Relaxed structures: HfCoSi

Films of HfCoSi with (001) faces were cut to different thicknesses. Each has the bulk's composition, and bare surfaces. The in-plane lattice was held at the bulk's, and all atoms relaxed.

The (001) surface of HfCoSi (Pnma), 3.5 Å film, relaxed in r2SCAN:
6
Lattice="6.3638 0 0 0 3.8111 0 0 0 15.7054" pbc="T T F"
Hf 0.201 0.953 6.748
Si 4.444 2.858 6.912
Co 2.174 2.858 7.664
Co 4.19 0.953 8.042
Si 1.92 0.953 8.794
Hf 6.163 2.858 8.958

The (001) surface of HfCoSi (Pnma), 3.5 Å film, relaxed in PBEsol:
6
Lattice="6.3315 0 0 0 3.7939 0 0 0 15.7054" pbc="T T F"
Hf 0.235 0.948 6.758
Si 4.413 2.845 6.895
Co 2.165 2.845 7.663
Co 4.167 0.948 8.042
Si 1.918 0.948 8.811
Hf 6.097 2.845 8.947

The (001) surface of HfCoSi (Pnma), 7.0 Å film, relaxed in r2SCAN:
12
Lattice="6.3638 0 0 0 3.8111 0 0 0 19.2121" pbc="T T F"
Hf 0.087 0.953 6.681
Si 4.457 2.858 7.105
Co 2.151 2.858 7.505
Co 4.175 0.953 8.317
Si 1.868 0.953 8.673
Hf 6.353 2.858 9.106
Hf 3.171 2.858 10.107
Si 5.05 0.953 10.54
Co 0.993 0.953 10.895
Co 5.333 2.858 11.707
Si 1.275 2.858 12.107
Hf 3.269 0.953 12.531

The (001) surface of HfCoSi (Pnma), 7.0 Å film, relaxed in PBEsol:
12
Lattice="6.3315 0 0 0 3.7939 0 0 0 19.2121" pbc="T T F"
Hf 0.115 0.948 6.689
Si 4.425 2.845 7.109
Co 2.123 2.845 7.494
Co 4.157 0.948 8.323
Si 1.864 0.948 8.688
Hf 6.311 2.845 9.092
Hf 3.145 2.845 10.12
Si 5.029 0.948 10.524
Co 0.992 0.948 10.889
Co 5.289 2.845 11.718
Si 1.259 2.845 12.103
Hf 3.281 0.948 12.523

The (001) surface of HfCoSi (Pnma), 10.5 Å film, relaxed in r2SCAN:
18
Lattice="6.3638 0 0 0 3.8111 0 0 0 22.7188" pbc="T T F"
Hf 0.01 0.953 6.709
Si 4.452 2.858 7.126
Co 2.161 2.858 7.527
Co 4.147 0.953 8.317
Si 1.832 0.953 8.665
Hf 6.337 2.858 9.15
Hf 3.161 2.858 10.052
Si 5.001 0.953 10.602
Co 0.937 0.953 10.901
Co 5.427 2.858 11.818
Si 1.363 2.858 12.116
Hf 3.203 0.953 12.667
Hf 0.027 0.953 13.568
Si 4.531 2.858 14.054
Co 2.217 2.858 14.402
Co 4.202 0.953 15.192
Si 1.912 0.953 15.593
Hf 6.354 2.858 16.009

The (001) surface of HfCoSi (Pnma), 10.5 Å film, relaxed in PBEsol:
18
Lattice="6.3315 0 0 0 3.7939 0 0 0 22.7188" pbc="T T F"
Hf 0.042 0.948 6.724
Si 4.421 2.845 7.133
Co 2.132 2.845 7.523
Co 4.126 0.948 8.327
Si 1.828 0.948 8.689
Hf 6.295 2.845 9.145
Hf 3.14 2.845 10.07
Si 4.976 0.948 10.594
Co 0.935 0.948 10.901
Co 5.396 2.845 11.817
Si 1.355 2.845 12.124
Hf 3.192 0.948 12.649
Hf 0.037 0.948 13.574
Si 4.504 2.845 14.03
Co 2.205 2.845 14.391
Co 4.199 0.948 15.196
Si 1.911 0.948 15.586
Hf 6.289 2.845 15.995

The (001) surface of HfCoSi (Pnma), 14.0 Å film, relaxed in r2SCAN:
24
Lattice="6.3638 0 0 0 3.8111 0 0 0 26.2255" pbc="T T F"
Hf 0.021 0.953 6.706
Si 4.456 2.858 7.126
Co 2.163 2.858 7.517
Co 4.159 0.953 8.32
Si 1.84 0.953 8.661
Hf 6.345 2.858 9.147
Hf 3.174 2.858 10.04
Si 5.007 0.953 10.608
Co 0.937 0.953 10.896
Co 5.451 2.858 11.821
Si 1.395 2.858 12.112
Hf 3.235 0.953 12.704
Hf 0.053 0.953 13.521
Si 4.577 2.858 14.114
Co 2.269 2.858 14.404
Co 4.119 0.953 15.329
Si 1.825 0.953 15.618
Hf 6.356 2.858 16.185
Hf 3.163 2.858 17.078
Si 5.022 0.953 17.564
Co 0.977 0.953 17.905
Co 5.345 2.858 18.708
Si 1.274 2.858 19.099
Hf 3.203 0.953 19.519

The (001) surface of HfCoSi (Pnma), 14.0 Å film, relaxed in PBEsol:
24
Lattice="6.3315 0 0 0 3.7939 0 0 0 26.2255" pbc="T T F"
Hf 0.045 0.948 6.729
Si 4.425 2.845 7.139
Co 2.137 2.845 7.522
Co 4.139 0.948 8.335
Si 1.835 0.948 8.689
Hf 6.304 2.845 9.147
Hf 3.153 2.845 10.061
Si 4.984 0.948 10.606
Co 0.939 0.948 10.903
Co 5.417 2.845 11.825
Si 1.387 2.845 12.124
Hf 3.224 0.948 12.693
Hf 0.059 0.948 13.532
Si 4.553 2.845 14.101
Co 2.251 2.845 14.401
Co 4.104 0.948 15.323
Si 1.818 0.948 15.62
Hf 6.319 2.845 16.165
Hf 3.138 2.845 17.078
Si 5.001 0.948 17.536
Co 0.974 0.948 17.89
Co 5.303 2.845 18.703
Si 1.26 2.845 19.086
Hf 3.211 0.948 19.497
